Relaxed structures: MgAuZn2Se4

Biaxial strain was applied to MgAuZn2Se4 in the (001) plane. Positive strain is tensile. The atoms and the rest of the lattice relaxed, so that the only stress is the imposed one.

MgAuZn2Se4 (I-42m), relaxed in PBEsol (our DFT code):
{"group": "I-42m", "cell": {"a": 5.591, "c": 12.193}, "sites": [["Au", "2a", 0, 0, 0], ["Mg", "2b", 0, 0, 0.5], ["Se", "8i", 0.2487, 0.2487, 0.1337], ["Zn", "4d", 0, 0.5, 0.25]]}

MgAuZn2Se4 (I-42m), relaxed in HISS (our DFT code):
{"group": "I-42m", "cell": {"a": 5.605, "c": 12.278}, "sites": [["Au", "2a", 0, 0, 0], ["Mg", "2b", 0, 0, 0.5], ["Se", "8i", 0.2496, 0.2496, 0.6334], ["Zn", "4d", 0, 0.5, 0.25]]}

MgAuZn2Se4 (I-42m), relaxed in BLYP (SIESTA):
{"group": "I-42m", "cell": {"a": 5.878, "c": 12.523}, "sites": [["Au", "2a", 0, 0, 0], ["Mg", "2b", 0, 0, 0.5], ["Se", "8i", 0.2451, 0.2451, 0.6334], ["Zn", "4d", 0, 0.5, 0.25]]}

MgAuZn2Se4 (I-42m), -1.2% biaxial strain in the (001) plane, relaxed in r2SCAN (our DFT code):
{"group": "I-42m", "cell": {"a": 5.563, "c": 12.415}, "sites": [["Au", "2a", 0, 0, 0], ["Mg", "2b", 0, 0, 0.5], ["Se", "8i", 0.2489, 0.2489, 0.6336], ["Zn", "4d", 0, 0.5, 0.25]]}

MgAuZn2Se4 (I-42m), -1.2% biaxial strain in the (001) plane, relaxed in PBEsol (our DFT code):
{"group": "I-42m", "cell": {"a": 5.524, "c": 12.378}, "sites": [["Au", "2a", 0, 0, 0], ["Mg", "2b", 0, 0, 0.5], ["Se", "8i", 0.2489, 0.2489, 0.1337], ["Zn", "4d", 0, 0.5, 0.25]]}

MgAuZn2Se4 (I-42m), -1.2% biaxial strain in the (001) plane, relaxed in r2SCAN+SOC (our DFT code):
{"group": "I-42m", "cell": {"a": 5.563, "c": 12.391}, "sites": [["Au", "2a", 0, 0, 0], ["Mg", "2b", 0, 0, 0.5], ["Se", "8i", 0.2496, 0.2496, 0.6334], ["Zn", "4d", 0, 0.5, 0.25]]}

MgAuZn2Se4 (I-42m), -1.2% biaxial strain in the (001) plane, relaxed in HSE06 (our DFT code):
{"group": "I-42m", "cell": {"a": 5.574, "c": 12.483}, "sites": [["Au", "2a", 0, 0, 0], ["Mg", "2b", 0, 0, 0.5], ["Se", "8i", 0.2492, 0.2492, 0.6329], ["Zn", "4d", 0, 0.5, 0.25]]}

MgAuZn2Se4 (I-42m), -1.2% biaxial strain in the (001) plane, relaxed in BLYP (SIESTA):
{"group": "I-42m", "cell": {"a": 5.808, "c": 12.699}, "sites": [["Au", "2a", 0, 0, 0], ["Mg", "2b", 0, 0, 0.5], ["Se", "8i", 0.245, 0.245, 0.6335], ["Zn", "4d", 0, 0.5, 0.25]]}

MgAuZn2Se4 (I-42m), +1.2% biaxial strain in the (001) plane, relaxed in r2SCAN (our DFT code):
{"group": "I-42m", "cell": {"a": 5.698, "c": 12.046}, "sites": [["Au", "2a", 0, 0, 0], ["Mg", "2b", 0, 0, 0.5], ["Se", "8i", 0.2494, 0.2494, 0.6336], ["Zn", "4d", 0, 0.5, 0.25]]}

MgAuZn2Se4 (I-42m), +1.2% biaxial strain in the (001) plane, relaxed in PBEsol (our DFT code):
{"group": "I-42m", "cell": {"a": 5.658, "c": 12.002}, "sites": [["Au", "2a", 0, 0, 0], ["Mg", "2b", 0, 0, 0.5], ["Se", "8i", 0.2484, 0.2484, 0.1336], ["Zn", "4d", 0, 0.5, 0.25]]}

MgAuZn2Se4 (I-42m), +1.2% biaxial strain in the (001) plane, relaxed in r2SCAN+SOC (our DFT code):
{"group": "I-42m", "cell": {"a": 5.698, "c": 12.023}, "sites": [["Au", "2a", 0, 0, 0], ["Mg", "2b", 0, 0, 0.5], ["Se", "8i", 0.25, 0.25, 0.1333], ["Zn", "4d", 0, 0.5, 0.25]]}

MgAuZn2Se4 (I-42m), +1.2% biaxial strain in the (001) plane, relaxed in HSE06 (our DFT code):
{"group": "I-42m", "cell": {"a": 5.71, "c": 12.128}, "sites": [["Au", "2a", 0, 0, 0], ["Mg", "2b", 0, 0, 0.5], ["Se", "8i", 0.2498, 0.2498, 0.6329], ["Zn", "4d", 0, 0.5, 0.25]]}

MgAuZn2Se4 (I-42m), +1.2% biaxial strain in the (001) plane, relaxed in BLYP (SIESTA):
{"group": "I-42m", "cell": {"a": 5.949, "c": 12.335}, "sites": [["Au", "2a", 0, 0, 0], ["Mg", "2b", 0, 0, 0.5], ["Se", "8i", 0.2452, 0.2452, 0.6333], ["Zn", "4d", 0, 0.5, 0.25]]}

MgAuZn2Se4 (I-42m), +2.4% biaxial strain in the (001) plane, relaxed in r2SCAN (our DFT code):
{"group": "I-42m", "cell": {"a": 5.765, "c": 11.852}, "sites": [["Au", "2a", 0, 0, 0], ["Mg", "2b", 0, 0, 0.5], ["Se", "8i", 0.2496, 0.2496, 0.6335], ["Zn", "4d", 0, 0.5, 0.25]]}

MgAuZn2Se4 (I-42m), +2.4% biaxial strain in the (001) plane, relaxed in PBEsol (our DFT code):
{"group": "I-42m", "cell": {"a": 5.725, "c": 11.807}, "sites": [["Au", "2a", 0, 0, 0], ["Mg", "2b", 0, 0, 0.5], ["Se", "8i", 0.2482, 0.2482, 0.1335], ["Zn", "4d", 0, 0.5, 0.25]]}

MgAuZn2Se4 (I-42m), +2.4% biaxial strain in the (001) plane, relaxed in r2SCAN+SOC (our DFT code):
{"group": "I-42m", "cell": {"a": 5.765, "c": 11.829}, "sites": [["Au", "2a", 0, 0, 0], ["Mg", "2b", 0, 0, 0.5], ["Se", "8i", 0.2498, 0.2498, 0.1332], ["Zn", "4d", 0, 0.5, 0.25]]}

MgAuZn2Se4 (I-42m), +2.4% biaxial strain in the (001) plane, relaxed in HSE06 (our DFT code):
{"group": "I-42m", "cell": {"a": 5.777, "c": 11.937}, "sites": [["Au", "2a", 0, 0, 0], ["Mg", "2b", 0, 0, 0.5], ["Se", "8i", 0.25, 0.25, 0.6328], ["Zn", "4d", 0, 0.5, 0.25]]}

MgAuZn2Se4 (I-42m), +2.4% biaxial strain in the (001) plane, relaxed in HISS (our DFT code):
{"group": "I-42m", "cell": {"a": 5.74, "c": 11.918}, "sites": [["Au", "2a", 0, 0, 0], ["Mg", "2b", 0, 0, 0.5], ["Se", "8i", 0.2499, 0.2499, 0.1334], ["Zn", "4d", 0, 0.5, 0.25]]}

MgAuZn2Se4 (I-42m), +2.4% biaxial strain in the (001) plane, relaxed in BLYP (SIESTA):
{"group": "I-42m", "cell": {"a": 6.02, "c": 12.136}, "sites": [["Au", "2a", 0, 0, 0], ["Mg", "2b", 0, 0, 0.5], ["Se", "8i", 0.2453, 0.2453, 0.6331], ["Zn", "4d", 0, 0.5, 0.25]]}

MgAuZn2Se4 (I-42m), +2.4% biaxial strain in the (001) plane, other dimensions held, relaxed in r2SCAN (our DFT code):
{"group": "I-42m", "cell": {"a": 5.765, "c": 12.235}, "sites": [["Au", "2a", 0, 0, 0], ["Mg", "2b", 0, 0, 0.5], ["Se", "8i", 0.2499, 0.2499, 0.1336], ["Zn", "4d", 0, 0.5, 0.25]]}

MgAuZn2Se4 (I-42m), +2.4% biaxial strain in the (001) plane, other dimensions held, relaxed in PBEsol (our DFT code):
{"group": "I-42m", "cell": {"a": 5.725, "c": 12.193}, "sites": [["Au", "2a", 0, 0, 0], ["Mg", "2b", 0, 0, 0.5], ["Se", "8i", 0.2474, 0.2474, 0.1336], ["Zn", "4d", 0, 0.5, 0.25]]}

MgAuZn2Se4 (I-42m), +2.4% biaxial strain in the (001) plane, other dimensions held, relaxed in r2SCAN+SOC (our DFT code):
{"group": "I-42m", "cell": {"a": 5.765, "c": 12.211}, "sites": [["Au", "2a", 0, 0, 0], ["Mg", "2b", 0, 0, 0.5], ["Se", "8i", 0.2493, 0.2493, 0.1333], ["Zn", "4d", 0, 0.5, 0.25]]}

MgAuZn2Se4 (I-42m), +2.4% biaxial strain in the (001) plane, other dimensions held, relaxed in HSE06 (our DFT code):
{"group": "I-42m", "cell": {"a": 5.777, "c": 12.31}, "sites": [["Au", "2a", 0, 0, 0], ["Mg", "2b", 0, 0, 0.5], ["Se", "8i", 0.2496, 0.2496, 0.1329], ["Zn", "4d", 0, 0.5, 0.25]]}

MgAuZn2Se4 (I-42m), +2.4% biaxial strain in the (001) plane, other dimensions held, relaxed in BLYP (SIESTA):
{"group": "I-42m", "cell": {"a": 6.02, "c": 12.523}, "sites": [["Au", "2a", 0, 0, 0], ["Mg", "2b", 0, 0, 0.5], ["Se", "8i", 0.2455, 0.2455, 0.6334], ["Zn", "4d", 0, 0.5, 0.25]]}
